Crystal record: TaNi3Cu3Ga (Pmmm)

The starting structure is that of VNi6Ga (P4/mmm), with half of the Ni replaced by Cu and V replaced by Ta in one ordered arrangement.

Method
The geometry is from PBEsol (Quantum ESPRESSO, 50 Ry cutoff) under symmetry constraints. Values from the machine-learned potential MACE-MPA-0 follow a separate relaxation.

Computing times, on virtual CPUs of a shared server
Method | k-points | One run
PBEsol (Quantum ESPRESSO) | 9×9×5 | 2.8 min on 8 CPUs
revTPSS (VASP) | 9×9×5 | not given
MACE-MPA-0 | n/a | under 1 s on 1 CPU
One run is the wall time to compute the 8-atom cell from scratch, at fixed geometry with those k-points, plus any analysis of its bands, orbitals and charges, which differs between methods.

The density of states is a broadened average over interpolated bands, and can be 20% or more from the value at the Fermi level itself. The properties listed below are for a state with no moment on Ni. The k-mesh alone can make changes of about 3% in the density of states, so its trend here is hardly resolved.

Properties
Property | PBEsol | MACE-MPA-0
Formation energy (eV/atom) | −0.082 | −0.096
Volume per atom (Å³) | 12.00 | 12.51
Bulk modulus (GPa) | n/a | 155
Density of states at E_F (states/eV per atom) | 0.95 | n/a

It has no band gap in PBEsol.

Stability
At 0 K, MACE-MPA-0 finds no imaginary vibration in a supercell of 32 atoms.

Structure
The crystal is orthorhombic (Pmmm). Its primitive cell in JSON:
{"lattice_angstrom": [[3.678, 0.0, 0.0], [0.0, 3.8514, 0.0], [0.0, 0.0, 6.7794]], "species": ["Ni", "Ni", "Ni", "Cu", "Cu", "Cu", "Ga", "Ta"], "fractional": [[0.5, 0.5, 0.0], [0.5, 0.0, 0.2455], [0.5, 0.0, 0.7545], [0.5, 0.5, 0.5], [0.0, 0.5, 0.2421], [0.0, 0.5, 0.7579], [0.0, 0.0, 0.0], [0.0, 0.0, 0.5]]}